Relaxed structures: InAsS3

In InAsS3, every As atom was replaced by P, Sb or Bi. Each began in the structure of InAsS3, and the atoms and the lattice relaxed within its symmetry.

InAsS3 (Cmc21), relaxed in rVV10 (our DFT code):
{"group": "Cmc2_1", "cell": {"a": 3.762, "b": 18.652, "c": 6.46}, "sites": [["As", "4a", 0, 0.356, 0.0001], ["In", "4a", 0, 0.1609, 0.0003], ["S", "4a", 0, 0.0771, 0.6574], ["S", "4a", 0, 0.2517, 0.3502], ["S", "4a", 0, 0.417, 0.6789]]}

InAsS3 (Cmc21), relaxed in optB88-vdW (VASP):
{"group": "Cmc2_1", "cell": {"a": 3.735, "b": 18.665, "c": 6.406}, "sites": [["As", "4a", 0, 0.3537, 0.4996], ["In", "4a", 0, 0.1609, 0.4995], ["S", "4a", 0, 0.0787, 0.8425], ["S", "4a", 0, 0.2512, 0.1506], ["S", "4a", 0, 0.4161, 0.8209]]}

InAsS3 (Cmc21), relaxed in HSE06+D3(BJ) (our DFT code):
{"group": "Cmc2_1", "cell": {"a": 3.652, "b": 18.203, "c": 6.234}, "sites": [["As", "4a", 0, 0.3546, 0.0001], ["In", "4a", 0, 0.1618, 0.0002], ["S", "4a", 0, 0.0783, 0.6563], ["S", "4a", 0, 0.2503, 0.3507], ["S", "4a", 0, 0.4166, 0.6796]]}

InPS3 (Cmc21), unstable to distortion according to a learned potential, relaxed in rVV10 (our DFT code):
{"group": "Cmc2_1", "cell": {"a": 3.725, "b": 18.6, "c": 6.273}, "sites": [["In", "4a", 0, 0.1666, 0.9961], ["P", "4a", 0, 0.362, 0.9947], ["S", "4a", 0, 0.078, 0.6492], ["S", "4a", 0, 0.2475, 0.3569], ["S", "4a", 0, 0.4164, 0.69]]}

InPS3 (Cmc21), unstable to distortion according to a learned potential, relaxed in HSE06+D3(BJ) (our DFT code):
{"group": "Cmc2_1", "cell": {"a": 3.601, "b": 18.064, "c": 6.085}, "sites": [["In", "4a", 0, 0.1656, 0.5038], ["P", "4a", 0, 0.3579, 0.5038], ["S", "4a", 0, 0.0804, 0.8533], ["S", "4a", 0, 0.2461, 0.1436], ["S", "4a", 0, 0.4159, 0.8087]]}

InSbS3 (Cmc21), relaxed in r2SCAN+D3(BJ) (our DFT code):
{"group": "Cmc2_1", "cell": {"a": 3.782, "b": 19.025, "c": 6.59}, "sites": [["In", "4a", 0, 0.1579, 0.9974], ["S", "4a", 0, 0.0764, 0.6699], ["S", "4a", 0, 0.2564, 0.3541], ["S", "4a", 0, 0.4146, 0.6618], ["Sb", "4a", 0, 0.3522, 0.0037]]}

InSbS3 (Cmc21), relaxed in HSE06+D3(BJ) (our DFT code):
{"group": "Cmc2_1", "cell": {"a": 3.754, "b": 18.535, "c": 6.48}, "sites": [["In", "4a", 0, 0.1571, 0.5018], ["S", "4a", 0, 0.0734, 0.8303], ["S", "4a", 0, 0.2556, 0.1456], ["S", "4a", 0, 0.4174, 0.8391], ["Sb", "4a", 0, 0.3537, 0.4962]]}

InBiS3 (Cmc21), unstable to distortion according to a learned potential, relaxed in rVV10 (our DFT code):
{"group": "Cmc2_1", "cell": {"a": 3.886, "b": 19.158, "c": 6.968}, "sites": [["Bi", "4a", 0, 0.3454, 0.4976], ["In", "4a", 0, 0.1407, 0.5132], ["S", "4a", 0, 0.0742, 0.8387], ["S", "4a", 0, 0.2662, 0.1299], ["S", "4a", 0, 0.4209, 0.8337]]}

InBiS3 (Cmc21), unstable to distortion according to a learned potential, relaxed in optB88-vdW (VASP):
{"group": "Cmc2_1", "cell": {"a": 3.858, "b": 19.211, "c": 6.912}, "sites": [["Bi", "4a", 0, 0.3453, 0.0026], ["In", "4a", 0, 0.1431, 0.9872], ["S", "4a", 0, 0.0752, 0.6632], ["S", "4a", 0, 0.2651, 0.3687], ["S", "4a", 0, 0.4192, 0.6653]]}

InBiS3 (Cmc21), unstable to distortion according to a learned potential, relaxed in HSE06+D3(BJ) (our DFT code):
{"group": "Cmc2_1", "cell": {"a": 3.781, "b": 18.698, "c": 6.751}, "sites": [["Bi", "4a", 0, 0.3471, 0.4971], ["In", "4a", 0, 0.1445, 0.5126], ["S", "4a", 0, 0.0736, 0.8349], ["S", "4a", 0, 0.2642, 0.1321], ["S", "4a", 0, 0.4193, 0.8365]]}

InSbS3 (Cmc21), held on the lattice of InAsS3, relaxed in r2SCAN+D3(BJ) (our DFT code):
{"group": "Cmc2_1", "cell": {"a": 3.688, "b": 18.675, "c": 6.309}, "sites": [["In", "4a", 0, 0.1594, 0.0012], ["S", "4a", 0, 0.07, 0.6749], ["S", "4a", 0, 0.2535, 0.3505], ["S", "4a", 0, 0.4197, 0.6558], ["Sb", "4a", 0, 0.3567, 0.0046]]}

InSbS3 (Cmc21), held on the lattice of InAsS3, relaxed in rVV10 (our DFT code):
{"group": "Cmc2_1", "cell": {"a": 3.762, "b": 18.652, "c": 6.46}, "sites": [["In", "4a", 0, 0.1559, 0.0007], ["S", "4a", 0, 0.0679, 0.6729], ["S", "4a", 0, 0.2545, 0.3513], ["S", "4a", 0, 0.4228, 0.6576], ["Sb", "4a", 0, 0.357, 0.0045]]}

InSbS3 (Cmc21), held on the lattice of InAsS3, relaxed in HSE06+D3(BJ) (our DFT code):
{"group": "Cmc2_1", "cell": {"a": 3.652, "b": 18.205, "c": 6.234}, "sites": [["In", "4a", 0, 0.1581, 0.0012], ["S", "4a", 0, 0.0675, 0.6743], ["S", "4a", 0, 0.2532, 0.3508], ["S", "4a", 0, 0.4224, 0.6559], ["Sb", "4a", 0, 0.3576, 0.0047]]}
